Rh12CoNi3 (P4/mmm)

The starting structure is a calculated one from the Alexandria database (agm005896948).

Method
The geometry is from r2SCAN (our DFT code, 500 eV cutoff) under symmetry constraints. Single-point runs followed with optB86b-vdW+SOC (VASP). Values from PBEsol (our DFT code) follow a separate relaxation.

Computing times, on virtual CPUs of a shared Intel Xeon server
Method | k-points | One run
r2SCAN (our DFT code) | 8×8×2 | 2.1 min on 2 CPUs
r2SCAN (VASP) | 8×8×2 | not given
PBEsol (our DFT code) | 8×8×2 | 2.2 min on 2 CPUs
optB86b-vdW+SOC (VASP) | 8×8×2 | not given
r2SCAN+rVV10 (VASP) | 8×8×2 | not given
OFR2 (VASP) | 8×8×2 | not given
HSE12s (our DFT code) | 8×8×2 | 1.9 min on 16 CPUs
HSE06 (our DFT code) | 8×8×2 | 1.9 min on 16 CPUs
PBEsol+DMFT (w2dynamics) | 10×10×2 | not given
One run is the wall time to compute the 16-atom cell from scratch, at fixed geometry with those k-points, plus any analysis of its bands, orbitals and charges, which differs between methods. DMFT's k-points and times are for primitive cells, which can have fewer atoms, and one run covers its bands and all the iterations of its loop.

r2SCAN tends to overstate a metal's moments. The density of states is a broadened average over interpolated bands, and can be 20% or more from the value at the Fermi level itself. Bulk Rh12CoNi3 was computed with parallel spins. At its relaxed geometry under PBEsol, the lower of two antiparallel starts ends within 15 meV per magnetic atom, so the true order is left open. That test may not hold for r2SCAN, which finds much larger moments.

Properties
Property | Method and value
Formation energy (eV/atom) | r2SCAN gives 0.017, PBEsol gives 0.054
Bulk modulus (GPa) | PBEsol gives 267
Density of states within 0.4 eV of E_F (states/eV per atom) | r2SCAN gives 1.06, PBEsol gives 1.45, optB86b-vdW+SOC gives 1.50
Shear modulus (GPa) | PBEsol gives 142

The hybrid HSE12s in our DFT code disagrees on the density of states within 0.4 eV of E_F, giving 0.53 states/eV per atom. The machine-learned potential SevenNet-l3i5 disagrees on the shear modulus, giving 94 GPa.

Stability
At 0 K, PBEsol finds no imaginary vibration at the zone centre.

Structure
data_Rh12CoNi3
_symmetry_space_group_name_H-M 'P4/mmm'
_symmetry_Int_Tables_number 123
_cell_length_a 3.751
_cell_length_b 3.751
_cell_length_c 14.952
_cell_angle_alpha 90
_cell_angle_beta 90
_cell_angle_gamma 90
loop_
_atom_site_label
_atom_site_fract_x
_atom_site_fract_y
_atom_site_fract_z
Co1 0 0 0
Ni1 0 0 0.5
Ni2 0 0 0.2508
Rh1 0.5 0.5 0
Rh2 0.5 0.5 0.5
Rh3 0.5 0.5 0.25
Rh4 0 0.5 0.1245
Rh5 0 0.5 0.3749